Crystal record: VRu2Si (P42/mmc)

VRu2Si was derived from VRu2Ga (Fm-3m) by rearranging the V and Ga atoms into a pattern of space group P42/mmc, then replacing Ga by Si.

Method
r2SCAN: meta-GGA DFT (VASP), gave the structure
PBEsol: plane-wave DFT (GPAW), relaxed for itself
MACE-MPA-0: machine-learned potential, relaxed for itself

Computing times, on virtual CPUs of a shared Intel Xeon server
Method | k-points | One run
r2SCAN (VASP) | 5×5×5 | not given
r2SCAN (GPAW) | 5×5×5 | 25 min on 8 CPUs
PBEsol (GPAW) | 5×5×5 | 2.6 min on 8 CPUs
MS2 (VASP) | 5×5×5 | not given
HLE17 (VASP) | 5×5×5 | not given
MACE-MPA-0 | n/a | under 1 s on 1 CPU
PBEsol+DMFT (w2dynamics) | 6×6×6 | not given
One run is the wall time to compute the 16-atom cell from scratch, at fixed geometry with those k-points, plus any analysis of its bands, orbitals and charges, which differs between methods. DMFT's k-points and times are for primitive cells, which can have fewer atoms, and one run covers its bands and all the iterations of its loop.

r2SCAN tends to overstate a metal's moments. Bulk VRu2Si was computed with parallel spins. At its relaxed geometry under PBEsol, one antiparallel start ends about 20 meV per magnetic atom higher, and no other order was tried. That test may not hold for r2SCAN, which finds much larger moments.

Structure
data_VRu2Si
_symmetry_space_group_name_H-M 'P42/mmc'
_symmetry_Int_Tables_number 131
_cell_length_a 5.925
_cell_length_b 5.925
_cell_length_c 5.873
_cell_angle_alpha 90
_cell_angle_beta 90
_cell_angle_gamma 90
loop_
_atom_site_label
_atom_site_fract_x
_atom_site_fract_y
_atom_site_fract_z
V1 0 0.5 0
V2 0 0 0
Si1 0.5 0.5 0
Si2 0.5 0 0
Ru1 0.2572 0.2572 0.25

Properties
Formation energy (eV/atom): r2SCAN gives −0.574, PBEsol gives −0.526, MACE-MPA-0 gives −0.522
Spin moment per atom (μB): r2SCAN gives 0.23, PBEsol gives 0.10
Volume per atom (Å³): r2SCAN gives 12.89, PBEsol gives 12.71, MACE-MPA-0 gives 13.02
Bulk modulus (GPa): MACE-MPA-0 gives 275

It has no band gap in r2SCAN, and the states at the Fermi level are mainly V d and Ru d. Dynamical mean-field theory (PBEsol+DMFT in w2dynamics; U = 4.7 eV and J = 0.62 eV on Ru d; U = 4.9 eV and J = 0.64 eV on V d) describes the paramagnet at 600 K. Such results depend on U and J. The paramagnet is a Fermi liquid. It has a mass enhancement of 1.4 and no large unscreened d moment.

Stability
At 0 K, MACE-MPA-0 finds no imaginary vibration at the zone centre.